Relaxed structures: HfRe2

Biaxial strain was applied to HfRe2 in the (0001) plane. Positive strain is tensile. The atoms and the rest of the lattice relaxed, so that the only stress is the imposed one.

HfRe2 (P63/mmc), relaxed in rev-vdW-DF2 (VASP):
{"group": "P6_3/mmc", "cell": {"a": 5.247, "c": 8.599}, "sites": [["Hf", "4f", "1/3", "2/3", 0.0617], ["Re", "2a", 0, 0, 0], ["Re", "6h", 0.1721, 0.3442, 0.75]]}

HfRe2 (P63/mmc), relaxed in WC (SIESTA):
{"group": "P6_3/mmc", "cell": {"a": 5.243, "c": 8.569}, "sites": [["Hf", "4f", "1/3", "2/3", 0.0621], ["Re", "2a", 0, 0, 0], ["Re", "6h", 0.1718, 0.3437, 0.75]]}

HfRe2 (P63/mmc), -0.75% biaxial strain in the (0001) plane, relaxed in PBEsol (our DFT code):
{"group": "P6_3/mmc", "cell": {"a": 5.185, "c": 8.624}, "sites": [["Hf", "4f", "1/3", "2/3", 0.0618], ["Re", "2a", 0, 0, 0], ["Re", "6h", 0.1714, 0.3428, 0.75]]}

HfRe2 (P63/mmc), -0.75% biaxial strain in the (0001) plane, relaxed in r2SCAN (our DFT code):
{"group": "P6_3/mmc", "cell": {"a": 5.209, "c": 8.662}, "sites": [["Hf", "4f", "1/3", "2/3", 0.0619], ["Re", "2a", 0, 0, 0], ["Re", "6h", 0.1717, 0.3433, 0.75]]}

HfRe2 (P63/mmc), +0.75% biaxial strain in the (0001) plane, relaxed in PBEsol (our DFT code):
{"group": "P6_3/mmc", "cell": {"a": 5.263, "c": 8.5}, "sites": [["Hf", "4f", "1/3", "2/3", 0.0613], ["Re", "2a", 0, 0, 0], ["Re", "6h", 0.172, 0.344, 0.75]]}

HfRe2 (P63/mmc), +0.75% biaxial strain in the (0001) plane, relaxed in r2SCAN (our DFT code):
{"group": "P6_3/mmc", "cell": {"a": 5.288, "c": 8.544}, "sites": [["Hf", "4f", "1/3", "2/3", 0.0613], ["Re", "2a", 0, 0, 0], ["Re", "6h", 0.1723, 0.3445, 0.75]]}

HfRe2 (P63/mmc), +1.5% biaxial strain in the (0001) plane, relaxed in PBEsol (our DFT code):
{"group": "P6_3/mmc", "cell": {"a": 5.302, "c": 8.44}, "sites": [["Hf", "4f", "1/3", "2/3", 0.0611], ["Re", "2a", 0, 0, 0], ["Re", "6h", 0.1722, 0.3445, 0.75]]}

HfRe2 (P63/mmc), +1.5% biaxial strain in the (0001) plane, relaxed in rev-vdW-DF2 (VASP):
{"group": "P6_3/mmc", "cell": {"a": 5.325, "c": 8.473}, "sites": [["Hf", "4f", "1/3", "2/3", 0.0611], ["Re", "2a", 0, 0, 0], ["Re", "6h", 0.1726, 0.3453, 0.75]]}

HfRe2 (P63/mmc), +1.5% biaxial strain in the (0001) plane, relaxed in r2SCAN (our DFT code):
{"group": "P6_3/mmc", "cell": {"a": 5.327, "c": 8.487}, "sites": [["Hf", "4f", "1/3", "2/3", 0.061], ["Re", "2a", 0, 0, 0], ["Re", "6h", 0.1725, 0.345, 0.75]]}

HfRe2 (P63/mmc), +1.5% biaxial strain in the (0001) plane, relaxed in WC (SIESTA):
{"group": "P6_3/mmc", "cell": {"a": 5.321, "c": 8.446}, "sites": [["Hf", "4f", "1/3", "2/3", 0.0615], ["Re", "2a", 0, 0, 0], ["Re", "6h", 0.1724, 0.3448, 0.75]]}

HfRe2 (P63/mmc), +1.5% biaxial strain in the (0001) plane, other dimensions held, relaxed in PBEsol (our DFT code):
{"group": "P6_3/mmc", "cell": {"a": 5.302, "c": 8.562}, "sites": [["Hf", "4f", "1/3", "2/3", 0.0612], ["Re", "2a", 0, 0, 0], ["Re", "6h", 0.1721, 0.3442, 0.75]]}

HfRe2 (P63/mmc), +1.5% biaxial strain in the (0001) plane, other dimensions held, relaxed in r2SCAN (our DFT code):
{"group": "P6_3/mmc", "cell": {"a": 5.327, "c": 8.602}, "sites": [["Hf", "4f", "1/3", "2/3", 0.0612], ["Re", "2a", 0, 0, 0], ["Re", "6h", 0.1724, 0.3448, 0.75]]}
